Relaxed structures: Cs4TlBr5

In Cs4TlBr5, a fraction x of the Cs atoms was replaced by Rb. Every composition used one cell of 10 atoms with 4 of these sites, and the atoms and the lattice relaxed.

Cs4TlBr5 (I4), relaxed in PBEsol (our DFT code):
{"group": "I4", "cell": {"a": 11.146, "c": 7.132}, "sites": [["Br", "2a", 0, 0, 0.0521], ["Br", "8c", 0.0946, 0.2856, 0.4981], ["Cs", "8c", 0.0968, 0.2986, 0.9984], ["Tl", "2a", 0, 0, 0.489]]}

Cs4TlBr5 (I4), relaxed in HSE12s (our DFT code):
{"group": "I4", "cell": {"a": 11.378, "c": 7.277}, "sites": [["Br", "2a", 0, 0, 0.0504], ["Br", "8c", 0.0949, 0.2878, 0.4989], ["Cs", "8c", 0.0978, 0.2986, 0.9991], ["Tl", "2a", 0, 0, 0.4852]]}

Cs4TlBr5 (I4), relaxed in HSE06 (our DFT code):
{"group": "I4", "cell": {"a": 11.415, "c": 7.302}, "sites": [["Br", "2a", 0, 0, 0.0495], ["Br", "8c", 0.0949, 0.2878, 0.4992], ["Cs", "8c", 0.0979, 0.2986, 0.9993], ["Tl", "2a", 0, 0, 0.4839]]}

Cs4TlBr5 (I4), relaxed in LDA (CP2K):
{"group": "I4", "cell": {"a": 10.957, "c": 6.987}, "sites": [["Br", "2a", 0, 0, 0.0472], ["Br", "8c", 0.0951, 0.2859, 0.498], ["Cs", "8c", 0.0965, 0.2986, 0.9981], ["Tl", "2a", 0, 0, 0.496]]}

Cs3RbTlBr5 (P1), relaxed in r2SCAN (our DFT code):
10
Lattice="-5.6207 5.6469 -3.6059 5.6195 -5.6217 -3.5647 -5.5877 -5.6151 3.6041" pbc="T T T"
Br -0.017 -0.085 -6.836
Cs 2.277 -4.499 -3.59
Br -1.051 -3.192 -3.566
Cs -4.523 -2.272 -3.596
Tl -0.003 -0.012 -3.641
Br -3.351 1.13 -3.611
Br -2.361 -6.567 0.015
Rb -1.086 -3.345 0.017
Br -4.432 -2.418 -0.013
Cs -7.81 -1.062 -0.005

Cs3RbTlBr5 (P1), relaxed in HSE12s (our DFT code):
10
Lattice="-5.6427 5.6559 -3.6076 5.6467 -5.6423 -3.5927 -5.6198 -5.629 3.6139" pbc="T T T"
Br -0.015 -0.083 -6.882
Tl 0.018 -0.026 -3.692
Cs 2.282 -4.515 -3.601
Br -1.056 -3.226 -3.585
Cs -4.523 -2.277 -3.602
Br -3.378 1.131 -3.609
Br -2.356 -6.6 0.008
Rb -1.103 -3.353 0.015
Br -4.467 -2.414 -0.004
Cs -7.861 -1.079 0.002

Cs3RbTlBr5 (P1), relaxed in HSE06 (our DFT code):
10
Lattice="-5.662 5.6748 -3.6194 5.6665 -5.6615 -3.6058 -5.6386 -5.6469 3.6265" pbc="T T T"
Br -0.015 -0.083 -6.91
Tl 0.023 -0.028 -3.714
Cs 2.29 -4.53 -3.612
Br -1.058 -3.236 -3.596
Cs -4.535 -2.283 -3.612
Br -3.392 1.136 -3.619
Br -2.363 -6.621 0.009
Rb -1.107 -3.364 0.016
Br -4.483 -2.422 -0.002
Cs -7.888 -1.083 0.004

Cs2Rb2TlBr5 (C2), relaxed in r2SCAN (our DFT code):
{"group": "C2", "cell": {"a": 15.667, "b": 7.079, "c": 11.102, "beta": 134.83}, "sites": [["Br", "2a", 0, 0.965, 0], ["Br", "4c", 0.0888, 0.5014, 0.3882], ["Br", "4c", 0.217, 0.9993, 0.8204], ["Cs", "4c", 0.0993, 0.0013, 0.4017], ["Rb", "4c", 0.2047, 0.4991, 0.8022], ["Tl", "2a", 0, 0.5054, 0]]}

Cs2Rb2TlBr5 (C2), relaxed in HSE12s (our DFT code):
{"group": "C2", "cell": {"a": 15.732, "b": 7.112, "c": 11.149, "beta": 134.85}, "sites": [["Br", "2a", 0, 0.0355, 0], ["Br", "4c", 0.1026, 0.5008, 0.8184], ["Br", "4c", 0.1997, 0.9994, 0.6097], ["Cs", "4c", 0.1981, 0.4995, 0.5988], ["Rb", "4c", 0.0988, 0.0011, 0.8029], ["Tl", "2a", 0, 0.4902, 0]]}

Cs2Rb2TlBr5 (C2), relaxed in HSE06 (our DFT code):
{"group": "C2", "cell": {"a": 15.783, "b": 7.137, "c": 11.185, "beta": 134.84}, "sites": [["Br", "2a", 0, 0.0354, 0], ["Br", "4c", 0.1024, 0.501, 0.8183], ["Br", "4c", 0.1995, 0.9995, 0.6094], ["Cs", "4c", 0.1982, 0.4996, 0.5989], ["Rb", "4c", 0.099, 0.0013, 0.803], ["Tl", "2a", 0, 0.4889, 0]]}

Cs2Rb2TlBr5 (C2), relaxed in LDA (CP2K):
{"group": "C2", "cell": {"a": 15.186, "b": 6.827, "c": 10.734, "beta": 134.95}, "sites": [["Br", "2a", 0, 0.021, 0], ["Br", "4c", 0.1041, 0.5013, 0.821], ["Br", "4c", 0.2021, 0.0002, 0.6136], ["Cs", "4c", 0.1976, 0.5002, 0.5983], ["Rb", "4c", 0.0965, 0.0014, 0.8011], ["Tl", "2a", 0, 0.5002, 0]]}

CsRb3TlBr5 (P1), relaxed in r2SCAN (our DFT code):
10
Lattice="-5.4903 5.4912 -3.4815 5.5009 -5.4905 -3.4969 -5.5006 -5.491 3.498" pbc="T T T"
Br -0.088 0.03 -6.826
Rb 2.186 -4.404 -3.482
Br -1.023 -3.131 -3.477
Rb -4.393 -2.248 -3.475
Tl -0.019 0.02 -3.497
Br -3.277 0.975 -3.474
Br -2.247 -6.563 -0.001
Rb -1.061 -3.279 0.013
Br -4.321 -2.274 0.013
Cs -7.702 -1.086 0.007

CsRb3TlBr5 (P1), relaxed in HSE12s (our DFT code):
10
Lattice="-5.5177 5.5168 -3.5001 5.5245 -5.5179 -3.5125 -5.521 -5.5132 3.5108" pbc="T T T"
Br -0.082 0.03 -6.846
Rb 2.201 -4.425 -3.499
Br -1.028 -3.161 -3.496
Rb -4.408 -2.249 -3.493
Tl -0.024 0.009 -3.542
Br -3.302 0.99 -3.492
Br -2.249 -6.593 0.001
Rb -1.076 -3.291 0.012
Br -4.347 -2.278 0.012
Cs -7.733 -1.093 0.008

CsRb3TlBr5 (P1), relaxed in HSE06 (our DFT code):
10
Lattice="-5.5362 5.5349 -3.5124 5.543 -5.5361 -3.5249 -5.539 -5.5309 3.5231" pbc="T T T"
Br -0.082 0.031 -6.868
Tl -0.024 0.008 -3.564
Rb 2.209 -4.439 -3.51
Br -1.03 -3.171 -3.507
Rb -4.422 -2.255 -3.505
Br -3.313 0.994 -3.504
Br -2.255 -6.614 0.002
Rb -1.08 -3.301 0.012
Br -4.362 -2.286 0.013
Cs -7.759 -1.097 0.01

Rb4TlBr5 (I4), relaxed in r2SCAN (our DFT code):
{"group": "I4", "cell": {"a": 10.867, "c": 6.872}, "sites": [["Br", "2a", 0, 0, 0.0043], ["Br", "8c", 0.0975, 0.2953, 0.5025], ["Rb", "8c", 0.0993, 0.2989, 0.0025], ["Tl", "2a", 0, 0, 0.5029]]}

Rb4TlBr5 (I4), relaxed in HSE12s (our DFT code):
{"group": "I4", "cell": {"a": 10.919, "c": 6.905}, "sites": [["Br", "2a", 0, 0, 0.0055], ["Br", "8c", 0.0976, 0.2958, 0.5025], ["Rb", "8c", 0.0996, 0.2989, 0.0025], ["Tl", "2a", 0, 0, 0.5019]]}

Rb4TlBr5 (I4), relaxed in HSE06 (our DFT code):
{"group": "I4", "cell": {"a": 10.954, "c": 6.928}, "sites": [["Br", "2a", 0, 0, 0.006], ["Br", "8c", 0.0975, 0.2957, 0.5025], ["Rb", "8c", 0.0996, 0.2988, 0.0025], ["Tl", "2a", 0, 0, 0.5016]]}

Rb4TlBr5 (I4), relaxed in LDA (CP2K):
{"group": "I4", "cell": {"a": 10.523, "c": 6.653}, "sites": [["Br", "2a", 0, 0, 0.0019], ["Br", "8c", 0.0977, 0.2951, 0.5028], ["Rb", "8c", 0.0991, 0.299, 0.0028], ["Tl", "2a", 0, 0, 0.5027]]}
